Computed properties of Cu2In3Sb2 (C2/m)

Cu2In3Sb2 was derived from Cu2In3Sn2 (C2/m; itself made from In by substitution) by replacing Sn by Sb.

The DFT code relaxed the cell in r2SCAN, with the DFT code's soft PAW datasets, plane waves to 500 eV, Gaussian smearing of 0.1 eV. A copy was also relaxed with PBEsol and the machine-learned potential PET-MAD-S 1.6.

Computing times, on virtual CPUs of a shared AMD EPYC server
Method | k-points | One run
r2SCAN | 11×11×5 | 3.2 min on 1 CPU
PBEsol | 11×11×5 | 2 min on 1 CPU
HSE06 | 9×9×4 | 83 s on 8 CPUs
HSE12 | 9×9×4 | 86 s on 8 CPUs
PET-MAD-S 1.6 | n/a | under 1 s on 1 CPU
One run is the wall time to compute the 7-atom cell from scratch, at fixed geometry with those k-points, plus any analysis of its bands, orbitals and charges, which differs between methods.

The density of states is a broadened average over interpolated bands, and can be 20% or more from the value at the Fermi level itself.

The crystal is monoclinic (C2/m). Its primitive cell in extended XYZ format, in Å:
7
Lattice="6.8344 -1.6447 0.2541 6.8344 1.6447 0.2541 -0.3338 0 6.9394" pbc="T T T"
Cu 12.948 0 5.196
Cu 0.387 0 2.252
In 6.834 0 0.254
In 8.279 0 4.594
In 5.056 0 2.854
Sb 3.898 0 5.601
Sb 9.437 0 1.846

At 0 K, PBEsol finds a vibration that is very soft or unstable. In r2SCAN it is unstable against its elements.

Property | r2SCAN | PBEsol | PET-MAD-S 1.6
Formation energy (eV/atom) | 0.082 | 0.077 | 0.081
Volume per atom (Å³) | 22.33 | 21.50 | 22.21
Density of states at E_F (states/eV per atom) | 0.36 | 0.38 | n/a
Highest phonon at Γ (cm⁻¹) | n/a | 160 | 165

It has no band gap in r2SCAN, and the states at the Fermi level are mainly Sb p and In p. It has none in HSE06 or HSE12 either.